Cu2CdSnSe3Te (Aem2)

This crystal was modelled from Cu2CdSnSe3Te (Cm) by rearranging the Se and Te atoms into a pattern of space group Aem2.

r2SCAN: meta-GGA DFT (VASP), gave the structure
HSE06: hybrid DFT (VASP), at the r2SCAN geometry
PBEsol: plane-wave DFT (GPAW), relaxed for itself

Computing times, on virtual CPUs of a shared Intel Xeon server
Method | k-points | One run
r2SCAN (VASP) | 4×4×3 | not given
r2SCAN (GPAW) | 4×4×3 | 21 min on 8 CPUs
PBEsol (GPAW) | 4×4×3 | 3.6 min on 6 CPUs
r2SCAN0 (VASP) | 2×2×2 | not given
HSE06 (VASP) | 2×2×2 | not given
One run is the wall time to compute the 16-atom cell from scratch, at fixed geometry with those k-points, plus any analysis of its bands, orbitals and charges, which differs between methods.

Spin-orbit coupling is left out of the properties listed below, though the crystal holds Te.

The crystal is orthorhombic (Aem2). Its primitive cell in POSCAR format:
Cu2CdSnSe3Te
1.0
0.0032 -4.2061 -5.848
-0.0051 4.2061 -5.848
8.44 0.0083 -0.0014
Cu Se Te Cd Sn
4 6 2 2 2
Direct
0.2688 0.7435 0.502
0.7448 0.2196 0.002
0.7688 0.2435 0.502
0.2448 0.7196 0.002
0.6239 0.5987 0.5063
0.6458 0.1353 0.2598
0.1458 0.6353 0.7441
0.1605 0.6205 0.2598
0.6605 0.1205 0.7441
0.1239 0.0987 0.4976
0.1189 0.0937 0.0036
0.6189 0.5937 0.0003
0.7686 0.7434 0.2614
0.2686 0.2434 0.7425
0.7653 0.7401 0.7421
0.2653 0.2401 0.2618

Cd has 3 Se at 2.67 to 2.68 and 1 Te at 2.81 Å; Sn has 3 Se at 2.59 to 2.60 and 1 Te at 2.77 Å.

Method | Band gap (eV) | Formation energy (eV/atom) | Volume per atom (Å³)
r2SCAN | 0.00 | −0.398 | 25.95
HSE06 | 0.49 | n/a | n/a
PBEsol | 0.00 | −0.290 | 25.31

It has no band gap in r2SCAN.

At 0 K, the machine-learned potential PET-OMAD-S finds no imaginary vibration at the zone centre.